HfTaVC2 (R3m)

The starting structure is that of Ta2VC2 (R-3m), with 1/2 of the Ta replaced by Hf in one ordered arrangement.

VASP relaxed the cell in PBE, with PBE PAW potentials (C, V_sv, Hf_pv, Ta_pv), a 520 eV cutoff, Gaussian smearing of 0.1 eV. A copy was also relaxed with the machine-learned potential MACE-MPA-0.

Computing times, on virtual CPUs of a shared server
Method | k-points | One run
PBE (VASP) | 13×13×13 | 5.1 min on 1 CPU
r2SCAN (VASP) | 13×13×13 | 6.4 min on 2 CPUs
MACE-MPA-0 | n/a | under 1 s on 1 CPU
One run is the wall time to compute the 5-atom cell from scratch, at fixed geometry with those k-points, plus any analysis of its bands, orbitals and charges, which differs between methods.

The formation energy's elemental references include diamond-cubic C. The plasma energy is the unscreened one, from the bands' slopes on the Fermi surface, which was sampled on a fine grid of its own, and not on the k-mesh. It is not the plasmon's energy, which is shifted by transitions between bands. Among metals that have been measured, Drude fits to optical data mostly come within 10% of such values for simple and noble metals. They are up to about 40% lower for transition metals and their compounds, and lower still for strongly correlated ones. The mean over directions is a root mean square. Spin-orbit coupling can matter with Hf and Ta: in tests on metals with 5d elements, it lowered the plasma energy by 5% typically and 17% at most. The product ρλ of resistivity and mean free path follows from the Fermi surface alone, which was sampled on a fine grid of its own, and not on the k-mesh. It assumes one mean free path λ for all electrons, and gives neither ρ nor λ by itself. The smaller it is, the less resistivity a thin film's or wire's surfaces add. As a guide to real films it is rough: among metals that have been measured, fits to resistivity against thickness match it for some, and are larger for most, at times tenfold. The mean over directions is a harmonic one. Spin-orbit coupling can matter with Hf and Ta: in tests on W and Pt, it raised ρλ by 10 to 25%.

Trigonal, R3m (No. 160, hexagonal axes), with a = 3.140 Å, c = 22.151 Å
C 3a (0, 0, 0.6145), 3a (0, 0, 0.3878)
V 3a (0, 0, 0.0008)
Hf 3a (0, 0, 0.2239)
Ta 3a (0, 0, 0.7730)

Property | PBE | MACE-MPA-0
Formation energy (eV/atom) | −0.603 | −0.517
Volume per atom (Å³) | 12.61 | 12.56
Drude plasma energy (mean over directions), in eV | 2.53 | n/a
Resistivity times mean free path, ρλ (mean over directions), in 10⁻¹⁶ Ω m² | 22.7 | n/a

It has no band gap in PBE, and the states at the Fermi level are mainly V d, Ta d and Hf d.

At 0 K, MACE-MPA-0 finds no imaginary vibration in a supercell of 80 atoms.